Crystal record: CrNb2CN2 (P-3m1)

This crystal was modelled from TaNb2CN2 (P-3m1; itself made from NbN by substitution) by replacing Ta by Cr.

We optimised the atoms and lattice with plane-wave r2SCAN in VASP, keeping the symmetry. For comparison we relaxed it with PBEsol (Quantum ESPRESSO) and the machine-learned potential MACE-MPA-0.

Computing times, on virtual CPUs of a shared AMD EPYC server
Method | k-points | One run
r2SCAN (VASP) | 14×14×5 | not given
r2SCAN (GPAW) | 14×14×5 | 8.7 min on 8 CPUs
PBEsol (Quantum ESPRESSO) | 14×14×5 | not given
MACE-MPA-0 | n/a | under 1 s on 1 CPU
One run is the wall time to compute the 6-atom cell from scratch, at fixed geometry with those k-points, plus any analysis of its bands, orbitals and charges, which differs between methods.

r2SCAN tends to overstate a metal's moments. The formation energy's elemental references include diamond-cubic C. The density of states is a broadened average over interpolated bands, and can be 20% or more from the value at the Fermi level itself. The spins were started parallel, and another order may lie lower.

Property | Method and value
Formation energy (eV/atom) | r2SCAN gives −0.911, PBEsol gives −0.810, MACE-MPA-0 gives −0.681
Spin moment per atom (μB) | r2SCAN gives 0.48, PBEsol gives 0.40
Volume per atom (Å³) | r2SCAN gives 10.41, PBEsol gives 10.01, MACE-MPA-0 gives 10.18
Bulk modulus (GPa) | MACE-MPA-0 gives 245
Density of states at E_F (states/eV per atom) | r2SCAN gives 0.27, PBEsol gives 0.34

It has no band gap in r2SCAN, and the states at the Fermi level are mainly Nb d and Cr d.

At 0 K, MACE-MPA-0 finds it unstable, with imaginary vibration in a supercell of 24 atoms (down to 41i cm⁻¹).

data_CrNb2CN2
_symmetry_space_group_name_H-M 'P-3m1'
_symmetry_Int_Tables_number 164
_cell_length_a 3.103
_cell_length_b 3.103
_cell_length_c 7.491
_cell_angle_alpha 90
_cell_angle_beta 90
_cell_angle_gamma 120
loop_
_atom_site_label
_atom_site_fract_x
_atom_site_fract_y
_atom_site_fract_z
C1 0 0 0
N1 0.3333 0.6667 0.348
Nb1 0.6667 0.3333 0.1616
Cr1 0 0 0.5